Crystal record: Nb3WMo2 (Cm)

The starting structure is that of Mo (Im-3m), with 1/2 of the Mo replaced by Nb and 1/6 of the Mo replaced by W in one ordered arrangement.

How was it computed?
Our DFT code relaxed the cell in r2SCAN, with our DFT code's soft PAW datasets, plane waves to 500 eV, Gaussian smearing of 0.1 eV. That geometry also served for the hybrid HSE06 (our DFT code). A copy was also relaxed with PBEsol (our DFT code) and the machine-learned potential PET-OMat-S.

Computing times, on virtual CPUs of a shared AMD EPYC server
Method | k-points | One run
r2SCAN (our DFT code) | 12×12×6 | 2.3 min on 2 CPUs
r2SCAN (VASP) | 12×12×6 | not given
PBEsol (our DFT code) | 12×12×6 | 98 s on 1 CPU
r2SCAN+SOC (our DFT code) | 12×12×6 | 3.9 min on 4 CPUs
HSE06 (our DFT code) | 11×11×6 | 2.7 min on 8 CPUs
HISS (our DFT code) | 11×11×6 | 3.2 min on 8 CPUs
PET-OMat-S | n/a | under 1 s on 1 CPU
One run is the wall time to compute the 6-atom cell from scratch, at fixed geometry with those k-points, plus any analysis of its bands, orbitals and charges, which differs between methods.

HSE06 tends to make a metal's bands too wide and its moments too large, so a GGA is often nearer to measurement. The density of states is a broadened average over interpolated bands, and can be 20% or more from the value at the Fermi level itself.

What does the calculation predict?
Property | Method and value
Formation energy (eV/atom) | r2SCAN gives −0.103, PBEsol gives −0.102, PET-OMat-S gives −0.077
Volume per atom (Å³) | r2SCAN gives 16.73, PBEsol gives 16.36, PET-OMat-S gives 17.00
Bulk modulus (GPa) | PBEsol gives 236, PET-OMat-S gives 217
Density of states at E_F (states/eV per atom) | r2SCAN gives 0.60, HSE06 gives 0.53, PBEsol gives 0.58
Shear modulus (GPa) | PBEsol gives 95, PET-OMat-S gives 67
Debye temperature from elasticity (K) | PBEsol gives 384, PET-OMat-S gives 327
Highest phonon at Γ (cm⁻¹) | PBEsol gives 258, PET-OMat-S gives 245

It has no band gap in r2SCAN, and the states at the Fermi level are mainly Nb d and Mo d. It has none in HSE06 or HISS either.

What is known of its stability?
At 0 K, PBEsol finds no imaginary vibration at the zone centre.

Where are the atoms?
The crystal is monoclinic (Cm). Its primitive cell in extended XYZ format, in Å:
6
Lattice="5.116 -1.6065 0.008 5.116 1.6065 0.008 -2.0368 0 6.1045" pbc="T T T"
Nb 6.165 0 2.035
Nb 9.163 0 3.053
Nb 5.154 0 5.125
Mo 3.092 0 1.01
Mo 2.074 0 4.102
W 8.151 0 6.104